Nb4Ru3PtSi8 (I-42m)

Nb4Ru3PtSi8 was derived from NbNiSi2 (P4/nmm) by replacing 25% of the Ni by Pt in an ordered pattern, then replacing Ni by Ru.

VASP relaxed the cell in r2SCAN, with PBE PAW potentials (Si, Nb_sv, Ru_pv, Pt), a 450 eV cutoff, Gaussian smearing of 0.1 eV. That geometry also served for N12 (VASP). A copy was also relaxed with PBEsol (GPAW) and the machine-learned potential PET-OMat-S.

Computing times, on virtual CPUs of a shared AMD EPYC server
Method | k-points | One run
r2SCAN (VASP) | 6×6×6 | not given
r2SCAN (GPAW) | 6×6×6 | 20 min on 8 CPUs
PBEsol (GPAW) | 6×6×6 | 6.5 min on 8 CPUs
N12 (VASP) | 6×6×6 | not given
PET-OMat-S | n/a | under 1 s on 1 CPU
One run is the wall time to compute the 16-atom cell from scratch, at fixed geometry with those k-points, plus any analysis of its bands, orbitals and charges, which differs between methods.

N12 is a nonseparable gradient functional of the Minnesota family, fitted to molecules and solids. The density of states is a broadened average over interpolated bands, and can be 20% or more from the value at the Fermi level itself.

data_Nb4Ru3PtSi8
_symmetry_space_group_name_H-M 'I-42m'
_symmetry_Int_Tables_number 121
_cell_length_a 5.313
_cell_length_b 5.313
_cell_length_c 17.033
_cell_angle_alpha 90
_cell_angle_beta 90
_cell_angle_gamma 90
loop_
_atom_site_label
_atom_site_fract_x
_atom_site_fract_y
_atom_site_fract_z
Si1 0 0 0.249
Si2 0 0.5 0.25
Si3 0.2518 0.2518 0.0898
Pt1 0 0 0
Ru1 0 0 0.5
Ru2 0 0.5 0
Nb1 0.2473 0.2473 0.3659

At 0 K, PET-OMat-S finds no imaginary vibration in a supercell of 64 atoms.

Method | Formation energy (eV/atom) | Volume per atom (Å³) | Bulk modulus (GPa) | Density of states within 0.4 eV of E_F (states/eV per atom)
r2SCAN | −0.427 | 15.02 | n/a | 0.57
PBEsol | −0.488 | 14.74 | n/a | 0.59
PET-OMat-S | −0.425 | 15.31 | 158 | n/a
N12 | n/a | n/a | n/a | 0.62

It has no band gap in r2SCAN, and the states at the Fermi level are mainly Ru d and Nb d.